Relaxed structures: TaNbN2

Films of TaNbN2 with (11-20) faces were cut to different thicknesses. Each has the bulk's composition, and bare surfaces. The in-plane lattice was held at the bulk's, and all atoms relaxed.

The (11-20) surface of TaNbN2 (P-6m2), 10.3 Å film, relaxed in PBEsol:
28
Lattice="5.5372 0 0 0 5.1111 0 0 0 21.8524" pbc="T T F"
N 1.38 2.54 6.516
N 4.157 2.54 6.516
Ta 0 1.094 6.608
Nb 2.769 4.026 6.612
Nb 2.769 1.625 7.937
Ta 0 3.476 7.938
N 1.373 5.11 7.967
N 4.164 5.11 7.967
Ta 0 0.886 9.446
Nb 2.769 4.233 9.45
N 1.37 2.562 9.457
N 4.167 2.562 9.457
N 1.373 0.009 10.926
N 4.164 0.009 10.926
Nb 2.769 1.685 10.926
Ta 0 3.433 10.926
Ta 0 0.886 12.407
N 1.37 2.562 12.395
N 4.167 2.562 12.395
Nb 2.769 4.233 12.403
Nb 2.769 1.625 13.915
Ta 0 3.476 13.915
N 1.373 5.11 13.885
N 4.164 5.11 13.885
Ta 0 1.094 15.244
Nb 2.769 4.026 15.24
N 1.38 2.54 15.337
N 4.157 2.54 15.337
